Relaxed structures: La2HfZrO7

One point defect at a time was put into La2HfZrO7: O vacancy (next to 1 Hf and 1 Zr); Hf interstitial. The perfect cell has 44 atoms. Its lattice was held, and the atoms relaxed.

La2HfZrO7 (Imma), relaxed in HSE06:
{"group": "Imma", "cell": {"a": 7.616, "b": 7.619, "c": 10.772}, "sites": [["Hf", "4a", 0, 0, 0], ["La", "4b", 0, 0, 0.5], ["La", "4c", 0.25, 0.25, 0.25], ["O", "4e", 0, 0.25, 0.0796], ["O", "4e", 0, 0.25, 0.3749], ["O", "4e", 0, 0.25, 0.6679], ["O", "16j", 0.2053, 0.0436, 0.875], ["Zr", "4d", 0.25, 0.25, 0.75]]}

A neutral O vacancy (next to 1 Hf and 1 Zr) in La2HfZrO7 (Imma), 44-atom cell, relaxed in HSE06:
43
Lattice="0 -7.6157 0 -7.6188 0 0 0 0 -10.7719" pbc="T T T"
Zr -0.009 -7.604 -10.77
La -3.723 -0.027 -10.718
O -0.03 -5.696 -9.81
O -6.031 -0.339 -9.501
O -3.797 -5.697 -9.417
O -6.032 -3.475 -9.444
O -1.544 -3.423 -9.449
O -1.597 -0.297 -9.4
O -3.804 -1.904 -8.934
La -5.717 -5.698 -8.092
La -1.897 -5.699 -8.073
Hf -5.715 -1.902 -8.094
Hf -1.899 -1.9 -8.075
O -7.615 -1.889 -7.246
O -5.378 -3.462 -6.757
O -7.611 -5.72 -6.729
O -2.236 -3.469 -6.734
O -5.378 -0.344 -6.734
O -2.244 -0.347 -6.706
O -3.822 -5.716 -6.248
La -0.009 -7.614 -5.373
Zr -3.813 -3.816 -5.391
La -0.019 -3.819 -5.389
Zr -3.814 0 -5.371
O -3.813 -1.91 -4.506
O -5.413 -4.141 -4.059
O -0.01 -1.918 -4.051
O -5.388 -7.288 -3.967
O -2.232 -7.291 -4.022
O -2.277 -4.174 -4.025
O -0.018 -5.682 -3.62
Hf -5.745 -5.703 -2.687
Hf -1.891 -5.73 -2.677
La -5.683 -1.993 -2.746
La -1.895 -1.887 -2.68
O -3.854 -5.756 -1.845
O -6.008 -4.077 -1.383
O -1.634 -7.309 -1.316
O -1.576 -4.143 -1.348
O -3.811 -1.897 -1.345
O -7.565 -1.855 -0.879
Zr -7.598 -3.842 -0.016
La -3.817 -3.812 -0.011

A neutral O vacancy (next to 1 Hf and 1 Zr) in La2HfZrO7 (Imma), 44-atom cell, relaxed in PBEsol:
43
Lattice="0 -7.5783 0 -7.5867 0 0 0 0 -10.7235" pbc="T T T"
Zr -0.038 -7.576 -10.707
La -3.703 -0.023 -10.662
O -0.038 -5.676 -9.698
O -5.984 -0.328 -9.485
O -3.782 -5.661 -9.371
O -5.999 -3.472 -9.407
O -1.53 -3.408 -9.414
O -1.61 -0.279 -9.359
O -3.786 -1.902 -8.904
La -5.693 -5.665 -8.05
Hf -5.694 -1.894 -8.068
La -1.893 -5.664 -8.028
Hf -1.89 -1.9 -8.044
O -7.584 -1.875 -7.213
O -7.58 -5.691 -6.695
O -2.217 -3.457 -6.705
O -5.364 -3.447 -6.729
O -5.364 -0.338 -6.704
O -2.23 -0.342 -6.674
O -3.811 -5.687 -6.229
La -0.018 -7.577 -5.352
Zr -3.79 -3.795 -5.366
La -0.024 -3.796 -5.371
Zr -3.798 -7.576 -5.339
O -3.79 -1.902 -4.469
O -2.209 -7.259 -4
O -2.266 -4.162 -4.001
O -5.408 -4.105 -4.04
O -0.016 -1.908 -4.036
O -5.377 -7.267 -3.916
O -0.015 -5.647 -3.648
Hf -5.72 -5.643 -2.687
La -5.657 -1.987 -2.744
La -1.89 -1.886 -2.663
Hf -1.851 -5.712 -2.646
O -3.846 -5.756 -1.824
O -5.93 -4.018 -1.384
O -1.66 -7.312 -1.306
O -1.602 -4.092 -1.344
O -3.806 -1.872 -1.339
O -7.504 -1.836 -0.903
Zr -7.549 -3.879 -0.04
La -3.792 -3.782 -0.009

A neutral O vacancy (next to 1 Hf and 1 Zr) in La2HfZrO7 (Imma), 44-atom cell, relaxed in r2SCAN:
43
Lattice="0 -7.6315 0 -7.6372 0 0 0 0 -10.7965" pbc="T T T"
Zr -0.01 -7.623 -10.792
La -3.732 -0.024 -10.745
O -0.03 -5.707 -9.825
O -6.046 -3.476 -9.466
O -1.548 -3.423 -9.472
O -6.04 -0.342 -9.523
O -3.806 -5.707 -9.437
O -1.604 -0.299 -9.42
O -3.813 -1.91 -8.944
La -5.731 -5.712 -8.11
La -1.903 -5.711 -8.089
Hf -5.729 -1.906 -8.113
Hf -1.904 -1.904 -8.094
O -7.634 -1.892 -7.271
O -5.394 -3.465 -6.772
O -2.239 -3.472 -6.751
O -7.629 -5.732 -6.743
O -2.248 -0.352 -6.721
O -5.394 -0.348 -6.75
O -3.832 -5.728 -6.27
La -0.009 -7.63 -5.385
Zr -3.821 -3.823 -5.405
La -0.018 -3.825 -5.403
Zr -3.824 0 -5.382
O -3.819 -1.915 -4.513
O -5.427 -4.155 -4.068
O -0.012 -1.922 -4.062
O -5.404 -7.303 -3.97
O -2.238 -7.3 -4.03
O -2.282 -4.187 -4.033
O -0.018 -5.694 -3.617
La -5.698 -1.996 -2.751
Hf -5.758 -5.711 -2.695
Hf -1.897 -5.742 -2.682
La -1.901 -1.895 -2.688
O -3.864 -5.773 -1.855
O -1.585 -4.152 -1.353
O -6.018 -4.089 -1.388
O -1.636 -7.319 -1.321
O -3.819 -1.9 -1.348
O -7.577 -1.858 -0.892
Zr -7.615 -3.854 -0.018
La -3.823 -3.816 -0.008

A neutral Hf interstitial in La2HfZrO7 (Imma), 44-atom cell, relaxed in HSE06:
45
Lattice="0 -7.6157 0 -7.6188 0 0 0 0 -10.7719" pbc="T T T"
O 0 -5.712 -9.745
Hf 0 -1.904 -9.466
O -3.809 -5.712 -9.426
O -6.136 -3.364 -9.421
O -1.483 -3.364 -9.421
O -6.136 -0.444 -9.421
O -1.483 -0.444 -9.421
O -3.809 -1.904 -9.068
La -5.709 -5.712 -8.011
La -1.91 -5.712 -8.011
Hf -5.374 -1.904 -7.773
Hf -2.245 -1.904 -7.773
O 0 -1.904 -7.368
O 0 -5.712 -6.726
O -5.504 -3.604 -6.698
O -2.115 -3.604 -6.698
O -5.504 -0.204 -6.698
O -2.115 -0.204 -6.698
O -3.809 -5.712 -6.271
Zr -3.809 -3.741 -5.404
Zr -3.809 -0.067 -5.404
La 0 -7.568 -5.336
La 0 -3.856 -5.336
O -3.809 -1.904 -4.313
O -5.375 -7.271 -4.045
O -2.244 -7.271 -4.045
O -5.375 -4.152 -4.045
O -2.244 -4.152 -4.045
O 0 -1.904 -4.038
O 0 -5.712 -3.697
Hf -5.736 -5.712 -2.705
Hf -1.883 -5.712 -2.705
La -5.675 -1.904 -2.72
La -1.944 -1.904 -2.72
O -3.809 -5.712 -1.854
O -5.908 -7.371 -1.385
O -1.71 -7.371 -1.385
O -5.908 -4.052 -1.385
O -1.71 -4.052 -1.385
O -3.809 -1.904 -1.328
O 0 -1.904 -0.786
Zr 0 -7.251 -0.304
Zr 0 -4.172 -0.304
La -3.809 -7.614 -0.047
La -3.809 -3.81 -0.047

A neutral Hf interstitial in La2HfZrO7 (Imma), 44-atom cell, relaxed in PBEsol:
45
Lattice="0 -7.5783 0 -7.5867 0 0 0 0 -10.7235" pbc="T T T"
O 0 -5.684 -9.693
O -3.793 -5.684 -9.383
O -6.098 -3.36 -9.378
O -1.489 -3.36 -9.378
Hf 0 -1.895 -9.416
O -6.098 -0.429 -9.378
O -1.489 -0.429 -9.378
O -3.793 -1.895 -9.038
La -5.685 -5.684 -7.984
La -1.902 -5.684 -7.984
Hf -5.359 -1.895 -7.747
Hf -2.228 -1.895 -7.747
O 0 -1.895 -7.312
O 0 -5.684 -6.698
O -5.487 -3.591 -6.672
O -2.1 -3.591 -6.672
O -5.487 -0.198 -6.672
O -2.1 -0.198 -6.672
O -3.793 -5.684 -6.252
Zr -3.793 -3.724 -5.38
Zr -3.793 -0.065 -5.38
La 0 -7.536 -5.316
La 0 -3.832 -5.316
O -3.793 -1.895 -4.29
O -5.362 -7.242 -4.026
O -2.225 -7.242 -4.026
O -5.362 -4.125 -4.026
O -2.225 -4.125 -4.026
O 0 -1.895 -4.019
O 0 -5.684 -3.684
Hf -5.716 -5.684 -2.689
Hf -1.871 -5.684 -2.689
La -5.654 -1.895 -2.707
La -1.932 -1.895 -2.707
O -3.793 -5.684 -1.841
O -5.875 -7.342 -1.375
O -1.711 -7.342 -1.375
O -5.875 -4.026 -1.375
O -1.711 -4.026 -1.375
O -3.793 -1.895 -1.324
O 0 -1.895 -0.8
Zr 0 -7.233 -0.293
Zr 0 -4.134 -0.293
La -3.793 -7.575 -0.043
La -3.793 -3.792 -0.043

A neutral Hf interstitial in La2HfZrO7 (Imma), 44-atom cell, relaxed in r2SCAN:
45
Lattice="0 -7.6315 0 -7.6372 0 0 0 0 -10.7965" pbc="T T T"
O 0 -5.724 -9.756
Hf 0 -1.908 -9.49
O -3.819 -5.724 -9.447
O -6.145 -3.371 -9.442
O -1.492 -3.371 -9.442
O -6.145 -0.445 -9.442
O -1.492 -0.445 -9.442
O -3.819 -1.908 -9.085
La -5.724 -5.724 -8.034
La -1.913 -5.724 -8.034
Hf -5.392 -1.908 -7.797
Hf -2.246 -1.908 -7.797
O 0 -1.908 -7.386
O 0 -5.724 -6.739
O -5.518 -3.605 -6.717
O -2.119 -3.605 -6.717
O -5.518 -0.21 -6.717
O -2.119 -0.21 -6.717
O -3.819 -5.724 -6.287
Zr -3.819 -3.748 -5.417
Zr -3.819 -0.068 -5.417
La 0 -7.587 -5.349
La 0 -3.86 -5.349
O -3.819 -1.908 -4.323
O -5.389 -7.282 -4.055
O -2.248 -7.282 -4.055
O -5.389 -4.165 -4.055
O -2.248 -4.165 -4.055
O 0 -1.908 -4.046
O 0 -5.724 -3.686
Hf -5.744 -5.724 -2.715
Hf -1.893 -5.724 -2.715
La -5.693 -1.908 -2.72
La -1.944 -1.908 -2.72
O -3.819 -5.724 -1.872
O -5.922 -7.379 -1.388
O -1.715 -7.379 -1.388
O -5.922 -4.068 -1.388
O -1.715 -4.068 -1.388
O -3.819 -1.908 -1.328
O 0 -1.908 -0.799
Zr 0 -7.271 -0.297
Zr 0 -4.176 -0.297
La -3.819 -7.63 -0.041
La -3.819 -3.817 -0.041
